Computed properties of In6Ga2TeSe5S2 (Cm)

This crystal was built from In3GaSe3S (R3m; itself made from InSe by substitution) by replacing 16.7% of the Se by Te in an ordered pattern.

VASP relaxed the cell in rev-vdW-DF2, with PBE PAW potentials (S, Ga_d, Se, In_d, Te), a 450 eV cutoff, Gaussian smearing of 0.02 eV. That geometry also served for the hybrid HSE06+D3(BJ) (VASP).

Computing times, on virtual CPUs of a shared Intel Xeon server
Method | k-points | One run
rev-vdW-DF2 (VASP) | 6×4×6 | not given
r2SCAN+D3(BJ) (GPAW) | 6×4×6 | 33 min on 8 CPUs
HSE06+D3(BJ) (VASP) | 3×2×3 | not given
One run is the wall time to compute the 16-atom cell from scratch, at fixed geometry with those k-points, plus any analysis of its bands, orbitals and charges, which differs between methods.

Spin-orbit coupling is left out of the properties listed below, though the crystal holds Te. The formation energy's elemental references include the S8 molecule.

The crystal is monoclinic (Cm). Its primitive cell in fractional coordinates:
a, b, c = 3.991, 6.894, 16.796 Å; α, β, γ = 94.03°, 96.82°, 90°
S 0.961 0.6525 0.9219
S 0.4611 0.1545 0.9223
Ga 0.7532 0.2493 0.5064
Ga 0.2531 0.7515 0.5062
Te 0.6269 0.2084 0.2539
Se 0.1197 0.7084 0.2393
Se 0.7195 0.9047 0.4391
Se 0.2202 0.4064 0.4404
Se 0.8721 0.9573 0.7443
Se 0.3718 0.4576 0.7436
In 0.58 0.5306 0.1599
In 0.0791 0.0235 0.1581
In 0.4957 0.4997 0.9913
In 0.995 0.9981 0.9899
In 0.8324 0.2769 0.6648
In 0.3324 0.7783 0.6647

Property | rev-vdW-DF2 | HSE06+D3(BJ)
Band gap (eV) | 0.17 | 1.00
Formation energy (eV/atom) | −0.478 | n/a
Volume per atom (Å³) | 28.61 | n/a

The rev-vdW-DF2 gap is so narrow that the bands may be crossed or inverted.

At 0 K, the machine-learned potential MACE-MPA-0+D3(BJ) finds no imaginary vibration in a supercell of 64 atoms. Its rev-vdW-DF2 energy of mixing from In3GaSe3S and In3GaTe3S in the R3m structure is +8 meV/atom.